Crystal record: GaAlBN3 (P63mc)

The starting structure is that of BN (P6_3/mmc), with 1/3 of the B replaced by Ga and 1/3 of the B replaced by Al in one ordered arrangement.

Structure relaxed by PBE+D3(BJ) in the program VASP. Also run on that structure: the hybrid HSE06 (VASP), r2SCAN+D3(BJ) (VASP) and LDA (GPAW).

Computing times, on virtual CPUs of a shared server
Method | k-points | One run
PBE+D3(BJ) (VASP) | 10×10×1 | not given
LDA (GPAW) | 10×10×1 | 4.7 min on 2 CPUs
r2SCAN+D3(BJ) (VASP) | 10×10×1 | not given
HSE06 (VASP) | 6×6×1 | not given
One run is the wall time to compute the 12-atom cell from scratch, at fixed geometry with those k-points, plus any analysis of its bands, orbitals and charges, which differs between methods.

A machine-learned potential finds that this structure, once disturbed, distorts and gains at least 635 meV per atom.

The crystal is hexagonal, P63mc (No. 186), with a = 2.998 Å, c = 20.615 Å. Its sites are B 2a (0, 0, 0.0833); N 2b (2/3, 1/3, 0.0836), 2b (1/3, 2/3, 0.2493), 2b (2/3, 1/3, 0.4205); Al 2a (0, 0, 0.2479); Ga 2a (0, 0, 0.4154). Al has 3 N at 1.73 Å; Ga has 3 N at 1.73 Å; B has 3 N at 1.73 Å.

Band gap (eV): PBE+D3(BJ) gives 1.57, HSE06 gives 2.83, r2SCAN+D3(BJ) gives 1.85, LDA gives 1.75
Formation energy (eV/atom): PBE+D3(BJ) gives −0.175
Volume per atom (Å³): PBE+D3(BJ) gives 13.38
Harmonic-mean electron mass (m_e): r2SCAN+D3(BJ) gives 0.330, LDA gives 0.823
Harmonic-mean hole mass (m_e): PBE+D3(BJ) gives 0.53, r2SCAN+D3(BJ) gives 0.52, LDA gives 0.52

In PBE+D3(BJ) the gap is nearly direct; the conduction edge is mainly B p.